Tetragonal LiNiRhF6 from first principles

The starting structure is Materials Project mp-1222366.

VASP relaxed the atoms and the lattice in PBE+U, with PBE PAW potentials (Li_sv, F, Ni_pv, Rh_pv), a 520 eV cutoff, Gaussian smearing of 0.05 eV, U = 6.2 eV on Ni d and 5×5×3 k-points along the computed cell's own vectors. r2SCAN was run once at that geometry, with no U, from the same starting spins. The spins are collinear and spin–orbit coupling is left out, so no moment has an orbital part. An atom's moment is the part within a sphere round it, so the atoms' moments needn't add up to the cell's. In a test, such moments on V to Ni lay typically 0.2 to 0.4 μB from measured ordered moments. In a test, a search of spin orders like the one below ended with antiparallel spins for three in four known antiferromagnets, and with parallel ones for seven in eight ferromagnets.

Computing times, on virtual CPUs of a shared server
Method | k-points | Work | Runs | Total CPU time
PBE+U (VASP) | 5×5×3 | 1 cell of 18 atoms, relaxed | 3 | 22 min
r2SCAN (VASP) | 5×5×3 | 1 cell of 18 atoms, fixed geometry | 1 | 30 min
A total includes any relaxation, mostly from another method's geometry, and further runs for band edges, spin states, other properties or references, whose cells and meshes can differ.

The PBE+U formation energy is against the pure elements, each relaxed by the same method but with no U on Ni. It includes the fitted corrections of Wang et al. (2021) that the Materials Project uses: −0.462 eV for each F and −2.541 eV for each Ni. In a test on known compounds, such values lay typically 0.05 eV per atom from measured enthalpies, and over 0.18 in one case of ten. It doesn't show whether the crystal is stable against other compounds.

The crystal is tetragonal (P42nm). Its 18-atom cell in JSON:
{"lattice_angstrom": [[4.7048, 0.0, 0.0], [0.0, 4.7048, 0.0], [0.0, 0.0, 9.2975]], "species": ["Li", "Li", "F", "F", "F", "F", "F", "F", "F", "F", "F", "F", "F", "F", "Ni", "Ni", "Rh", "Rh"], "fractional": [[0.5, 0.5, 0.4992], [0.0, 0.0, 0.9992], [0.1933, 0.8067, 0.4981], [0.8067, 0.1933, 0.4981], [0.3067, 0.3067, 0.9981], [0.6933, 0.6933, 0.9981], [0.1953, 0.8047, 0.168], [0.8047, 0.1953, 0.168], [0.3047, 0.3047, 0.668], [0.6953, 0.6953, 0.668], [0.8012, 0.1988, 0.8336], [0.1988, 0.8012, 0.8336], [0.6988, 0.6988, 0.3336], [0.3012, 0.3012, 0.3336], [0.5, 0.5, 0.1689], [0.0, 0.0, 0.6689], [0.5, 0.5, 0.8326], [0.0, 0.0, 0.3326]]}

Spin moments in μB, in the same order of atoms:
PBE+U: 0.00 0.00 0.02 0.02 0.02 0.02 0.02 0.02 0.02 0.02 0.02 0.02 0.02 0.02 1.84 1.84 0.02 0.02
r2SCAN: 0.00 0.00 0.03 0.03 0.03 0.03 0.03 0.03 0.03 0.03 0.03 0.03 0.03 0.03 1.76 1.76 0.03 0.03

Property | Method and value
Net spin moment of the 18-atom cell | PBE+U gives 4.00 μB, r2SCAN gives 4.00 μB
Formation energy | PBE+U gives −2.353 eV/atom
Volume | PBE+U gives 11.43 Å³ per atom

In PBE+U the state given has parallel spins, and a gap at the computed k-points. Its spins started with sizes of 3 μB on Ni and 1 μB on Rh. The crystal was first relaxed from a start with parallel spins, and one other pattern of signs was then tried at that geometry. The first state is the one given. The other had antiparallel spins that cancel, and lay within 1 meV per atom of Ni of it, above or below. So small a difference leaves the true order open. The relaxation kept the symmetry of the atoms and their starting spins. Any distortions of under 0.02 Å were then averaged out.